Relaxed structures: TiCr2

Shear strain was applied to TiCr2 between [001] and [110]. The strain is the decrease of the right angle between them, in hundredths of a radian. Only the atoms relaxed in the strained cells.

TiCr2 (Fd-3m), relaxed in HSE12 (our DFT code):
{"group": "Fd-3m", "origin": 2, "cell": {"a": 6.762}, "sites": [["Cr", "16d", 0, 0, 0.5], ["Ti", "8a", 0.125, 0.125, 0.125]]}

TiCr2 (Fd-3m), +1.12% shear strain between [001] and [110], relaxed in r2SCAN (our DFT code):
{"group": "C2/m", "cell": {"a": 8.312, "b": 4.825, "c": 4.825, "beta": 124.84}, "sites": [["Cr", "2b", 0, 0.5, 0], ["Cr", "2d", 0, 0.5, 0.5], ["Cr", "4e", 0.25, 0.25, 0], ["Ti", "4i", 0.125, 0, 0.3749]]}

TiCr2 (Fd-3m), +1.12% shear strain between [001] and [110], relaxed in PBEsol (our DFT code):
{"group": "C2/m", "cell": {"a": 8.259, "b": 4.793, "c": 4.793, "beta": 124.84}, "sites": [["Cr", "2b", 0, 0.5, 0], ["Cr", "2d", 0, 0.5, 0.5], ["Cr", "4e", 0.25, 0.25, 0], ["Ti", "4i", 0.125, 0, 0.3749]]}

TiCr2 (Fd-3m), +1.12% shear strain between [001] and [110], relaxed in TM (VASP):
{"group": "C2/m", "cell": {"a": 8.279, "b": 4.805, "c": 4.805, "beta": 124.84}, "sites": [["Cr", "2b", 0, 0.5, 0], ["Cr", "2d", 0, 0.5, 0.5], ["Cr", "4e", 0.25, 0.25, 0], ["Ti", "4i", 0.125, 0, 0.375]]}

TiCr2 (Fd-3m), +1.12% shear strain between [001] and [110], relaxed in HSE12 (our DFT code):
{"group": "C2/m", "cell": {"a": 8.239, "b": 4.782, "c": 4.782, "beta": 124.84}, "sites": [["Cr", "2b", 0, 0.5, 0], ["Cr", "2d", 0, 0.5, 0.5], ["Cr", "4e", 0.25, 0.25, 0], ["Ti", "4i", 0.125, 0, 0.3749]]}

TiCr2 (Fd-3m), +1.12% shear strain between [001] and [110], relaxed in HSE06 (our DFT code):
{"group": "C2/m", "cell": {"a": 8.257, "b": 4.792, "c": 4.793, "beta": 124.84}, "sites": [["Cr", "2b", 0, 0.5, 0], ["Cr", "2d", 0, 0.5, 0.5], ["Cr", "4e", 0.25, 0.25, 0], ["Ti", "4i", 0.125, 0, 0.3748]]}

TiCr2 (Fd-3m), +2.25% shear strain between [001] and [110], relaxed in r2SCAN (our DFT code):
{"group": "C2/m", "cell": {"a": 8.268, "b": 4.825, "c": 4.825, "beta": 124.4}, "sites": [["Cr", "2b", 0, 0.5, 0], ["Cr", "2d", 0, 0.5, 0.5], ["Cr", "4e", 0.25, 0.25, 0], ["Ti", "4i", 0.125, 0, 0.3749]]}

TiCr2 (Fd-3m), +2.25% shear strain between [001] and [110], relaxed in PBEsol (our DFT code):
{"group": "C2/m", "cell": {"a": 8.214, "b": 4.793, "c": 4.794, "beta": 124.4}, "sites": [["Cr", "2b", 0, 0.5, 0], ["Cr", "2d", 0, 0.5, 0.5], ["Cr", "4e", 0.25, 0.25, 0], ["Ti", "4i", 0.125, 0, 0.3748]]}

TiCr2 (Fd-3m), +2.25% shear strain between [001] and [110], relaxed in TM (VASP):
{"group": "C2/m", "cell": {"a": 8.235, "b": 4.805, "c": 4.806, "beta": 124.4}, "sites": [["Cr", "2b", 0, 0.5, 0], ["Cr", "2d", 0, 0.5, 0.5], ["Cr", "4e", 0.25, 0.25, 0], ["Ti", "4i", 0.1249, 0, 0.3747]]}

TiCr2 (Fd-3m), +2.25% shear strain between [001] and [110], relaxed in HSE12 (our DFT code):
{"group": "C2/m", "cell": {"a": 8.195, "b": 4.782, "c": 4.782, "beta": 124.4}, "sites": [["Cr", "2b", 0, 0.5, 0], ["Cr", "2d", 0, 0.5, 0.5], ["Cr", "4e", 0.25, 0.25, 0], ["Ti", "4i", 0.125, 0, 0.3748]]}

TiCr2 (Fd-3m), +2.25% shear strain between [001] and [110], relaxed in HSE06 (our DFT code):
{"group": "C2/m", "cell": {"a": 8.213, "b": 4.792, "c": 4.793, "beta": 124.4}, "sites": [["Cr", "2b", 0, 0.5, 0], ["Cr", "2d", 0, 0.5, 0.5], ["Cr", "4e", 0.25, 0.25, 0], ["Ti", "4i", 0.125, 0, 0.3747]]}

TiCr2 (Fd-3m), +3.38% shear strain between [001] and [110], relaxed in r2SCAN (our DFT code):
{"group": "C2/m", "cell": {"a": 8.223, "b": 4.825, "c": 4.825, "beta": 123.97}, "sites": [["Cr", "2b", 0, 0.5, 0], ["Cr", "2d", 0, 0.5, 0.5], ["Cr", "4e", 0.25, 0.25, 0], ["Ti", "4i", 0.125, 0, 0.3748]]}

TiCr2 (Fd-3m), +3.38% shear strain between [001] and [110], relaxed in PBEsol (our DFT code):
{"group": "C2/m", "cell": {"a": 8.17, "b": 4.793, "c": 4.794, "beta": 123.97}, "sites": [["Cr", "2b", 0, 0.5, 0], ["Cr", "2d", 0, 0.5, 0.5], ["Cr", "4e", 0.25, 0.25, 0], ["Ti", "4i", 0.125, 0, 0.3748]]}

TiCr2 (Fd-3m), +3.38% shear strain between [001] and [110], relaxed in TM (VASP):
{"group": "C2/m", "cell": {"a": 8.191, "b": 4.805, "c": 4.806, "beta": 123.97}, "sites": [["Cr", "2b", 0, 0.5, 0], ["Cr", "2d", 0, 0.5, 0.5], ["Cr", "4e", 0.25, 0.25, 0], ["Ti", "4i", 0.125, 0, 0.3748]]}

TiCr2 (Fd-3m), +3.38% shear strain between [001] and [110], relaxed in HSE12 (our DFT code):
{"group": "C2/m", "cell": {"a": 8.151, "b": 4.782, "c": 4.783, "beta": 123.97}, "sites": [["Cr", "2b", 0, 0.5, 0], ["Cr", "2d", 0, 0.5, 0.5], ["Cr", "4e", 0.25, 0.25, 0], ["Ti", "4i", 0.125, 0, 0.3746]]}

TiCr2 (Fd-3m), +3.38% shear strain between [001] and [110], relaxed in HSE06 (our DFT code):
{"group": "C2/m", "cell": {"a": 8.169, "b": 4.792, "c": 4.793, "beta": 123.97}, "sites": [["Cr", "2b", 0, 0.5, 0], ["Cr", "2d", 0, 0.5, 0.5], ["Cr", "4e", 0.25, 0.25, 0], ["Ti", "4i", 0.125, 0, 0.3746]]}
